Relaxed structures: Ba3SiO5

In Ba3SiO5, a fraction x of the O atoms was replaced by S. Every composition used one cell of 9 atoms with 5 of these sites, and the atoms and the lattice relaxed.

Ba3SiO5 (P-43m), relaxed in PBEsol (GPAW):
{"group": "P-43m", "cell": {"a": 5.476}, "sites": [["Ba", "3c", 0, 0.5, 0.5], ["O", "1b", 0.5, 0.5, 0.5], ["O", "4e", 0.1753, 0.1753, 0.1753], ["Si", "1a", 0, 0, 0]]}

Ba3SiO5 (P-43m), relaxed in PBEsol+D4 (our DFT code):
{"group": "P-43m", "cell": {"a": 5.423}, "sites": [["Ba", "3c", 0, 0.5, 0.5], ["O", "1b", 0.5, 0.5, 0.5], ["O", "4e", 0.1756, 0.1756, 0.1756], ["Si", "1a", 0, 0, 0]]}

Ba3SiO5 (P-43m), relaxed in r2SCAN+D3(BJ) (our DFT code):
{"group": "P-43m", "cell": {"a": 5.469}, "sites": [["Ba", "3c", 0, 0.5, 0.5], ["O", "1b", 0.5, 0.5, 0.5], ["O", "4e", 0.1734, 0.1734, 0.1734], ["Si", "1a", 0, 0, 0]]}

Ba3SiS2O3 (R3m), unstable to distortion according to a learned potential, relaxed in PBEsol (GPAW):
{"group": "R3m", "cell": {"a": 8.172, "c": 10.789}, "sites": [["Ba", "9b", 0.1749, 0.3499, 0.3536], ["O", "9b", 0.2209, 0.4417, 0.5957], ["S", "3a", 0, 0, 0.1766], ["S", "3a", 0, 0, 0.5017], ["Si", "3a", 0, 0, 0.9736]]}

Ba3SiS2O3 (R3m), unstable to distortion according to a learned potential, relaxed in r2SCAN (VASP):
{"group": "R3m", "cell": {"a": 8.224, "c": 10.857}, "sites": [["Ba", "9b", 0.1747, 0.3494, 0.3556], ["O", "9b", 0.221, 0.1105, 0.9279], ["S", "3a", 0, 0, 0.1733], ["S", "3a", 0, 0, 0.5042], ["Si", "3a", 0, 0, 0.972]]}

Ba3SiS2O3 (R3m), unstable to distortion according to a learned potential, relaxed in r2SCAN+D3(BJ) (our DFT code):
{"group": "R3m", "cell": {"a": 8.161, "c": 10.858}, "sites": [["Ba", "9b", 0.1751, 0.3503, 0.3552], ["O", "9b", 0.2222, 0.1111, 0.9286], ["S", "3a", 0, 0, 0.1737], ["S", "3a", 0, 0, 0.5026], ["Si", "3a", 0, 0, 0.9723]]}

Ba3SiS3O2 (Cmm2), unstable to distortion according to a learned potential, relaxed in PBEsol (GPAW):
{"group": "Cmm2", "cell": {"a": 8.191, "b": 9.207, "c": 5.99}, "sites": [["Ba", "2b", 0, 0.5, 0.0042], ["Ba", "4c", 0.25, 0.25, 0.5642], ["O", "4d", 0.169, 0, 0.7977], ["S", "2b", 0, 0.5, 0.5019], ["S", "4e", 0, 0.1879, 0.1618], ["Si", "2a", 0, 0, 0.9465]]}

Ba3SiS3O2 (Cmm2), unstable to distortion according to a learned potential, relaxed in r2SCAN (VASP):
{"group": "Cmm2", "cell": {"a": 8.258, "b": 9.303, "c": 6.008}, "sites": [["Ba", "2b", 0, 0.5, 0.0096], ["Ba", "4c", 0.25, 0.25, 0.5698], ["O", "4d", 0.1658, 0, 0.7959], ["S", "2b", 0, 0.5, 0.5066], ["S", "4e", 0, 0.1859, 0.1549], ["Si", "2a", 0, 0, 0.9428]]}

Ba3SiS3O2 (Cmm2), unstable to distortion according to a learned potential, relaxed in PBEsol+D4 (our DFT code):
{"group": "Cmm2", "cell": {"a": 8.064, "b": 9.152, "c": 5.925}, "sites": [["Ba", "2b", 0, 0.5, 0.0029], ["Ba", "4c", 0.25, 0.25, 0.5671], ["O", "4d", 0.1703, 0, 0.7968], ["S", "2b", 0, 0.5, 0.4991], ["S", "4e", 0, 0.1886, 0.1619], ["Si", "2a", 0, 0, 0.9465]]}

Ba3SiS3O2 (Cmm2), unstable to distortion according to a learned potential, relaxed in r2SCAN+D3(BJ) (our DFT code):
{"group": "Cmm2", "cell": {"a": 8.182, "b": 9.288, "c": 5.982}, "sites": [["Ba", "2b", 0, 0.5, 0.0083], ["Ba", "4c", 0.25, 0.25, 0.57], ["O", "4d", 0.1669, 0, 0.7963], ["S", "2b", 0, 0.5, 0.5046], ["S", "4e", 0, 0.1863, 0.1557], ["Si", "2a", 0, 0, 0.9431]]}

Ba3SiS4O (R3m), relaxed in PBEsol (GPAW):
{"group": "R3m", "cell": {"a": 9.2, "c": 10.076}, "sites": [["Ba", "9b", 0.1792, 0.3584, 0.3593], ["O", "3a", 0, 0, 0.8133], ["S", "3a", 0, 0, 0.4981], ["S", "9b", 0.0795, 0.5397, 0.7114], ["Si", "3a", 0, 0, 0.9765]]}

Ba3SiS4O (R3m), relaxed in r2SCAN+D3(BJ) (our DFT code):
{"group": "R3m", "cell": {"a": 9.256, "c": 10.036}, "sites": [["Ba", "9b", 0.1795, 0.3589, 0.3625], ["O", "3a", 0, 0, 0.8135], ["S", "3a", 0, 0, 0.4986], ["S", "9b", 0.0819, 0.5409, 0.7084], ["Si", "3a", 0, 0, 0.9752]]}

Ba3SiS5 (P-43m), relaxed in PBEsol (GPAW):
{"group": "P-43m", "cell": {"a": 6.507}, "sites": [["Ba", "3c", 0, 0.5, 0.5], ["S", "1b", 0.5, 0.5, 0.5], ["S", "4e", 0.1893, 0.1893, 0.1893], ["Si", "1a", 0, 0, 0]]}

Ba3SiS5 (P-43m), relaxed in r2SCAN (VASP):
{"group": "P-43m", "cell": {"a": 6.567}, "sites": [["Ba", "3c", 0, 0.5, 0.5], ["S", "1b", 0.5, 0.5, 0.5], ["S", "4e", 0.1867, 0.1867, 0.1867], ["Si", "1a", 0, 0, 0]]}

Ba3SiS5 (P-43m), relaxed in PBEsol+D4 (our DFT code):
{"group": "P-43m", "cell": {"a": 6.449}, "sites": [["Ba", "3c", 0, 0.5, 0.5], ["S", "1b", 0.5, 0.5, 0.5], ["S", "4e", 0.1902, 0.1902, 0.1902], ["Si", "1a", 0, 0, 0]]}

Ba3SiS5 (P-43m), relaxed in r2SCAN+D3(BJ) (our DFT code):
{"group": "P-43m", "cell": {"a": 6.538}, "sites": [["Ba", "3c", 0, 0.5, 0.5], ["S", "1b", 0.5, 0.5, 0.5], ["S", "4e", 0.1873, 0.1873, 0.1873], ["Si", "1a", 0, 0, 0]]}
